Crystal record: MoWO5 (Pmmm)

MoWO5 was modelled from HfWO5 (Pmm2; itself made from Ta2O5 by substitution) by replacing Hf by Mo.

How was it computed?
VASP relaxed the cell in PBEsol, with PBE PAW potentials (O, Mo_sv, W_sv), a 520 eV cutoff, Gaussian smearing of 0.1 eV. A copy was also relaxed with the machine-learned potential PET-OMat-S.

Computing times, on virtual CPUs of a shared server
Method | k-points | One run
PBEsol (VASP) | 9×3×9 | 4.6 min on 6 CPUs
PET-OMat-S | n/a | under 1 s on 1 CPU
One run is the wall time to compute the 14-atom cell from scratch, at fixed geometry with those k-points, plus any analysis of its bands, orbitals and charges, which differs between methods.

A machine-learned potential finds that this structure, once disturbed, distorts and gains at least 6 meV per atom. PBEsol often misses the gap of magnetic compounds like this one. The spins were started parallel, and another order may lie lower.

What does the calculation predict?
Property | Method and value
Formation energy (eV/atom) | PBEsol gives −2.090
Spin moment per atom (μB) | PBEsol gives 0.04
Volume per atom (Å³) | PBEsol gives 13.12, PET-OMat-S gives 14.00
Bulk modulus (GPa) | PET-OMat-S gives 182

It has no band gap in PBEsol, and the states at the Fermi level are mainly W d and Mo d.

What is known of its stability?
At 0 K, PET-OMat-S finds it unstable, with imaginary vibration at the zone centre (down to 358i cm⁻¹).

Where are the atoms?
data_MoWO5
_symmetry_space_group_name_H-M 'Pmmm'
_symmetry_Int_Tables_number 47
_cell_length_a 3.784
_cell_length_b 3.848
_cell_length_c 12.615
_cell_angle_alpha 90
_cell_angle_beta 90
_cell_angle_gamma 90
loop_
_atom_site_label
_atom_site_fract_x
_atom_site_fract_y
_atom_site_fract_z
O1 0 0.5 0.171
O2 0 0 0.311
O3 0.5 0 0.1502
O4 0.5 0.5 0.3503
O5 0 0.5 0.5
O6 0 0 0
Mo1 0 0.5 0.3546
W1 0 0 0.1489